Trigonal Co3Ni4Si4 from first principles

This crystal was built from Co3Ni4Ge4 (P3m1; itself made from Ni7Ge4 by substitution) by replacing Ge by Si.

How was it computed?
Structure relaxed by PBEsol in the program VASP. Relaxed separately: the machine-learned potential MACE-MPA-0.

Computing times, on virtual CPUs of a shared Intel Xeon (Granite Rapids) server
Method | k-points | One run
PBEsol (VASP) | 10×10×4 | not given
r2SCAN (our DFT code) | 10×10×4 | 2.8 min on 1 CPU
MACE-MPA-0 | n/a | under 1 s on 1 CPU
One run is the wall time to compute the 11-atom cell from scratch, at fixed geometry with those k-points, plus any analysis of its bands, orbitals and charges, which differs between methods.

A machine-learned potential finds that this structure, once disturbed, distorts and gains at least 46 meV per atom. The properties listed below are for a state with no moment on Co or Ni. The density of states is a broadened average over interpolated bands, and can be 20% or more from the value at the Fermi level itself.

Where are the atoms?
{"space_group": "P3m1 (No. 156)", "abc_angstrom": [3.815, 3.815, 9.623], "angles": [90, 90, 120], "sites": [["Co", "1a", 0, 0, 0.8779], ["Co", "1c", 0.6667, 0.3333, 0.5042], ["Co", "1b", 0.3333, 0.6667, 0.2416], ["Ni", "1a", 0, 0, 0.3724], ["Ni", "1a", 0, 0, 0.1191], ["Ni", "1a", 0, 0, 0.6263], ["Ni", "1b", 0.3333, 0.6667, 0.749], ["Si", "1c", 0.6667, 0.3333, 0.2499], ["Si", "1c", 0.6667, 0.3333, 0.7672], ["Si", "1b", 0.3333, 0.6667, 0.9987], ["Si", "1b", 0.3333, 0.6667, 0.4938]]}

What does the calculation predict?
Formation energy (eV/atom): PBEsol gives −0.501, MACE-MPA-0 gives −0.437
Volume per atom (Å³): PBEsol gives 11.02, MACE-MPA-0 gives 11.43
Bulk modulus (GPa): MACE-MPA-0 gives 199
Density of states within 0.4 eV of E_F (states/eV per atom): PBEsol gives 0.75

It has no band gap in PBEsol, and the states at the Fermi level are mainly Co d and Ni d.

What is known of its stability?
At 0 K, MACE-MPA-0 finds it unstable, with imaginary vibration in a supercell of 44 atoms (down to 42i cm⁻¹).